Relaxed structures: CaCuF6

One point defect at a time was put into CaCuF6: Ca vacancy; Cu vacancy; H interstitial. The perfect cell has 32 atoms. Its lattice was held, and the atoms relaxed.

CaCuF6 (R-3), spin-polarized, relaxed in PBEsol:
{"group": "R-3", "cell": {"a": 5.085, "c": 14.12}, "sites": [["Ca", "3a", 0, 0, 0], ["Cu", "3b", 0, 0, 0.5], ["F", "18f", 0.0169, 0.7173, 0.4246]]}

A neutral Ca vacancy in CaCuF6 (R-3), 32-atom cell, spin-polarized, relaxed in r2SCAN:
{"group": "R-3", "cell": {"a": 10.032, "c": 14.197}, "sites": [["Ca", "9e", 0, 0.5, 0], ["Cu", "3b", 0, 0, 0.5], ["Cu", "9d", 0, 0.5, 0.5], ["F", "18f", 0.0101, 0.6522, 0.5709], ["F", "18f", 0.0115, 0.1524, 0.5756], ["F", "18f", 0.0214, 0.2084, 0.9103], ["F", "18f", 0.0292, 0.8534, 0.7621]]}

A neutral Ca vacancy in CaCuF6 (R-3), 32-atom cell, spin-polarized, relaxed in PBEsol:
{"group": "R-3", "cell": {"a": 10.169, "c": 14.12}, "sites": [["Ca", "9e", 0, 0.5, 0], ["Cu", "3b", 0, 0, 0.5], ["Cu", "9d", 0, 0.5, 0.5], ["F", "18f", 0.0085, 0.6449, 0.5779], ["F", "18f", 0.0085, 0.1497, 0.5752], ["F", "18f", 0.0171, 0.2116, 0.9082], ["F", "18f", 0.0237, 0.8478, 0.764]]}

A neutral Cu vacancy in CaCuF6 (R-3), 32-atom cell, spin-polarized, relaxed in r2SCAN:
{"group": "R-3", "cell": {"a": 10.032, "c": 14.197}, "sites": [["Ca", "3a", 0, 0, 0], ["Ca", "9e", 0, 0.5, 0], ["Cu", "9d", 0, 0.5, 0.5], ["F", "18f", 0.0029, 0.3487, 0.4291], ["F", "18f", 0.0205, 0.8479, 0.7752], ["F", "18f", 0.022, 0.2088, 0.9217], ["F", "18f", 0.0393, 0.1405, 0.6011]]}

A neutral Cu vacancy in CaCuF6 (R-3), 32-atom cell, spin-polarized, relaxed in PBEsol:
{"group": "R-3", "cell": {"a": 10.169, "c": 14.12}, "sites": [["Ca", "3a", 0, 0, 0], ["Ca", "9e", 0, 0.5, 0], ["Cu", "9d", 0, 0.5, 0.5], ["F", "18f", 0.002, 0.3482, 0.4275], ["F", "18f", 0.0205, 0.8422, 0.7701], ["F", "18f", 0.0239, 0.2031, 0.9182], ["F", "18f", 0.0296, 0.1344, 0.6]]}

A neutral H interstitial in CaCuF6 (R-3), 32-atom cell, spin-polarized, relaxed in r2SCAN:
{"group": "R3", "cell": {"a": 10.032, "c": 14.197}, "sites": [["Ca", "3a", 0, 0, 0.0216], ["Ca", "9b", 0.0052, 0.5126, 0.9974], ["Cu", "3a", 0, 0, 0.5034], ["Cu", "9b", 0.0185, 0.5039, 0.5032], ["F", "9b", 0.0079, 0.3223, 0.7657], ["F", "9b", 0.0098, 0.87, 0.7611], ["F", "9b", 0.0102, 0.6999, 0.9045], ["F", "9b", 0.0111, 0.1525, 0.5793], ["F", "9b", 0.012, 0.1842, 0.9198], ["F", "9b", 0.1443, 0.7037, 0.7522], ["F", "9b", 0.1542, 0.1402, 0.4281], ["F", "9b", 0.1761, 0.4847, 0.9062], ["H", "3a", 0, 0, 0.7634]]}

A neutral H interstitial in CaCuF6 (R-3), 32-atom cell, spin-polarized, relaxed in PBEsol:
{"group": "R3", "cell": {"a": 10.169, "c": 14.12}, "sites": [["Ca", "3a", 0, 0, 0.0219], ["Ca", "9b", 0.0016, 0.5118, 0.9971], ["Cu", "3a", 0, 0, 0.5013], ["Cu", "9b", 0.0194, 0.5013, 0.5039], ["F", "9b", 0.0027, 0.3161, 0.7661], ["F", "9b", 0.0067, 0.1488, 0.5778], ["F", "9b", 0.011, 0.8719, 0.7614], ["F", "9b", 0.0123, 0.1834, 0.9219], ["F", "9b", 0.016, 0.7018, 0.9055], ["F", "9b", 0.1511, 0.1422, 0.4259], ["F", "9b", 0.1511, 0.711, 0.7515], ["F", "9b", 0.1687, 0.4827, 0.9065], ["H", "3a", 0, 0, 0.7641]]}
